Relaxed structures: Nb4V2C3

Films of Nb4V2C3 with (10-10) faces were cut to different thicknesses. Each has the bulk's composition, and bare surfaces. Indices refer to the conventional cell of the ordered crystal (P31m). On the hexagonal axes of the simpler crystal in which V and Nb aren't told apart, (10-10) is of the type {11-20}. The in-plane lattice was held at the bulk's, and all atoms relaxed.

Nb4V2C3 (P31m), relaxed in PBEsol:
{"group": "P31m", "cell": {"a": 5.258, "c": 4.81}, "sites": [["C", "3c", 0, 0.338, 0.0115], ["Nb", "1a", 0, 0, 0.2576], ["Nb", "3c", 0, 0.6631, 0.7445], ["V", "2b", "1/3", "2/3", 0.2372]]}

Nb4V2C3 (P31m), relaxed in r2SCAN+rVV10:
{"group": "P31m", "cell": {"a": 5.282, "c": 4.835}, "sites": [["C", "3c", 0, 0.3384, 0.0119], ["Nb", "1a", 0, 0, 0.2576], ["Nb", "3c", 0, 0.6632, 0.7432], ["V", "2b", "1/3", "2/3", 0.2385]]}

The (10-10) surface of Nb4V2C3 (P31m), 4.6 Å film, relaxed in r2SCAN:
9
Lattice="5.293 0 0 0 4.8464 0 0 0 16.0781" pbc="T T F"
Nb 1.828 1.086 6.519
C 3.566 4.822 6.554
V 5.188 3.779 6.741
C 0.913 0.033 8.039
Nb 4.444 1.307 8.039
Nb 2.591 3.519 8.039
V 5.188 3.779 9.337
C 3.566 4.822 9.524
Nb 1.828 1.086 9.559

The (10-10) surface of Nb4V2C3 (P31m), 4.6 Å film, relaxed in PBEsol:
9
Lattice="5.2582 0 0 0 4.8099 0 0 0 16.0781" pbc="T T F"
Nb 1.827 1.108 6.546
C 3.545 4.797 6.555
V 5.144 3.702 6.782
C 0.897 0.03 8.039
Nb 4.414 1.296 8.039
Nb 2.577 3.509 8.039
V 5.144 3.702 9.296
Nb 1.827 1.108 9.533
C 3.545 4.797 9.523

The (10-10) surface of Nb4V2C3 (P31m), 9.1 Å film, relaxed in r2SCAN:
18
Lattice="5.293 0 0 0 4.8464 0 0 0 20.6316" pbc="T T F"
Nb 1.797 1.072 6.501
C 3.577 4.814 6.534
V 5.208 3.756 6.69
Nb 4.448 1.281 7.978
Nb 2.615 3.567 7.992
C 0.866 4.815 8.06
Nb 1.777 1.237 9.548
V 5.279 3.732 9.552
C 3.543 4.802 9.563
Nb 4.424 1.237 11.083
V 2.633 3.732 11.08
C 0.897 4.802 11.069
Nb 5.262 3.567 12.64
C 3.513 4.815 12.572
Nb 1.802 1.281 12.653
V 2.562 3.756 13.942
Nb 4.443 1.072 14.131
C 0.931 4.814 14.098

The (10-10) surface of Nb4V2C3 (P31m), 9.1 Å film, relaxed in PBEsol:
18
Lattice="5.2582 0 0 0 4.8099 0 0 0 20.6316" pbc="T T F"
Nb 1.787 1.076 6.535
C 3.554 4.781 6.551
V 5.171 3.71 6.72
Nb 4.414 1.268 8.003
Nb 2.604 3.543 8.012
C 0.859 4.778 8.07
Nb 1.762 1.226 9.552
V 5.249 3.707 9.553
C 3.52 4.77 9.562
Nb 4.391 1.226 11.08
V 2.619 3.707 11.078
C 0.891 4.77 11.07
Nb 1.785 1.268 12.629
Nb 5.233 3.543 12.62
C 3.489 4.778 12.561
V 2.542 3.71 13.911
Nb 4.416 1.076 14.096
C 0.925 4.781 14.08

The (10-10) surface of Nb4V2C3 (P31m), 13.7 Å film, relaxed in r2SCAN:
27
Lattice="5.293 0 0 0 4.8464 0 0 0 25.1852" pbc="T T F"
Nb 1.813 1.066 6.485
C 3.578 4.799 6.516
V 5.199 3.724 6.687
Nb 4.449 1.268 7.953
Nb 2.615 3.558 7.98
C 0.866 4.803 8.026
Nb 1.77 1.229 9.526
V 5.274 3.728 9.542
C 3.539 4.796 9.554
Nb 4.413 1.268 11.041
C 0.9 4.815 11.049
V 2.64 3.712 11.069
Nb 1.79 1.267 12.593
Nb 5.28 3.622 12.593
C 3.503 4.818 12.593
Nb 4.413 1.268 14.144
V 2.64 3.712 14.116
C 0.9 4.815 14.136
V 5.274 3.728 15.643
C 3.539 4.796 15.631
Nb 1.77 1.229 15.66
Nb 4.449 1.268 17.232
Nb 2.615 3.558 17.205
C 0.866 4.803 17.16
V 5.199 3.724 18.498
Nb 1.813 1.066 18.7
C 3.578 4.799 18.67

The (10-10) surface of Nb4V2C3 (P31m), 13.7 Å film, relaxed in PBEsol:
27
Lattice="5.2582 0 0 0 4.8099 0 0 0 25.1852" pbc="T T F"
Nb 1.8 1.071 6.537
C 3.553 4.767 6.55
V 5.163 3.682 6.732
Nb 4.414 1.256 7.996
Nb 2.605 3.534 8.013
C 0.859 4.766 8.056
Nb 1.755 1.221 9.546
V 5.245 3.701 9.558
C 3.516 4.762 9.571
Nb 4.384 1.249 11.055
V 2.625 3.688 11.079
C 0.894 4.778 11.062
Nb 1.777 1.251 12.593
Nb 5.248 3.592 12.593
C 3.482 4.781 12.593
Nb 4.384 1.249 14.13
V 2.625 3.688 14.106
C 0.894 4.778 14.123
Nb 1.755 1.221 15.639
V 5.245 3.701 15.627
C 3.516 4.762 15.614
C 0.859 4.766 17.129
Nb 4.414 1.256 17.189
Nb 2.605 3.534 17.172
V 5.163 3.682 18.454
Nb 1.8 1.071 18.648
C 3.553 4.767 18.635

The (10-10) surface of Nb4V2C3 (P31m), 18.2 Å film, relaxed in r2SCAN:
36
Lattice="5.293 0 0 0 4.8464 0 0 0 29.7387" pbc="T T F"
Nb 1.814 1.054 6.463
C 3.58 4.789 6.498
V 5.201 3.721 6.665
Nb 4.45 1.261 7.94
Nb 2.618 3.549 7.966
C 0.866 4.794 8.008
Nb 1.771 1.218 9.508
V 5.275 3.722 9.528
C 3.54 4.787 9.534
Nb 4.41 1.26 11.027
C 0.899 4.806 11.029
V 2.643 3.703 11.058
Nb 1.782 1.261 12.57
Nb 5.287 3.621 12.582
C 3.501 4.811 12.566
Nb 4.397 1.265 14.121
V 2.647 3.719 14.108
C 0.895 4.814 14.126
Nb 1.751 1.265 15.617
V 0.001 3.719 15.631
C 3.541 4.814 15.612
Nb 4.429 1.261 17.169
Nb 2.64 3.621 17.157
C 0.855 4.811 17.173
Nb 1.763 1.26 18.712
V 5.29 3.703 18.681
C 3.545 4.806 18.71
Nb 4.418 1.218 20.23
V 2.628 3.722 20.21
C 0.893 4.787 20.204
C 3.513 4.794 21.73
Nb 1.804 1.261 21.799
Nb 5.264 3.549 21.773
V 2.555 3.721 23.073
C 0.933 4.789 23.241
Nb 4.461 1.054 23.275

The (10-10) surface of Nb4V2C3 (P31m), 18.2 Å film, relaxed in PBEsol:
36
Lattice="5.2582 0 0 0 4.8099 0 0 0 29.7387" pbc="T T F"
Nb 1.801 1.06 6.532
C 3.555 4.758 6.547
V 5.164 3.674 6.728
Nb 4.416 1.248 7.997
Nb 2.606 3.525 8.014
C 0.859 4.757 8.054
Nb 1.757 1.21 9.544
V 5.246 3.695 9.559
C 3.516 4.754 9.568
Nb 4.382 1.244 11.055
V 2.626 3.681 11.084
C 0.893 4.771 11.059
Nb 1.771 1.249 12.586
Nb 5.252 3.592 12.596
C 3.48 4.777 12.582
Nb 4.37 1.251 14.125
V 2.628 3.695 14.113
C 0.889 4.78 14.13
Nb 1.741 1.251 15.613
V 5.257 3.695 15.626
C 3.518 4.78 15.609
Nb 2.623 3.592 17.143
Nb 4.401 1.249 17.153
C 0.851 4.777 17.157
Nb 1.753 1.244 18.684
V 5.255 3.681 18.655
C 3.522 4.771 18.68
Nb 4.386 1.21 20.195
V 2.617 3.695 20.179
C 0.887 4.754 20.171
Nb 1.786 1.248 21.742
Nb 5.235 3.525 21.725
C 3.488 4.757 21.685
V 2.535 3.674 23.011
Nb 4.431 1.06 23.207
C 0.926 4.758 23.192

The (10-10) surface of Nb4V2C3 (P31m), 18.2 Å film, relaxed in r2SCAN+rVV10:
36
Lattice="5.2824 0 0 0 4.8355 0 0 0 29.7387" pbc="T T F"
Nb 1.808 1.055 6.474
C 3.573 4.778 6.511
V 5.194 3.708 6.676
Nb 4.442 1.261 7.953
Nb 2.613 3.538 7.979
C 0.865 4.782 8.02
Nb 1.767 1.219 9.519
V 5.265 3.709 9.539
C 3.533 4.776 9.544
Nb 4.401 1.26 11.034
C 0.897 4.795 11.036
V 2.637 3.692 11.065
Nb 1.779 1.262 12.574
Nb 5.276 3.611 12.586
C 3.493 4.801 12.57
Nb 4.388 1.265 14.123
V 2.641 3.708 14.109
C 0.893 4.804 14.128
Nb 1.747 1.265 15.616
V 5.282 3.708 15.63
C 3.534 4.804 15.61
Nb 4.42 1.262 17.165
Nb 2.635 3.611 17.152
C 0.852 4.801 17.168
Nb 1.76 1.26 18.705
V 5.279 3.692 18.674
C 3.538 4.795 18.703
Nb 4.409 1.219 20.22
V 2.624 3.709 20.199
C 0.892 4.776 20.195
C 3.506 4.782 21.719
Nb 1.8 1.261 21.786
Nb 5.255 3.538 21.76
V 2.553 3.708 23.063
C 0.932 4.778 23.228
Nb 4.449 1.055 23.265
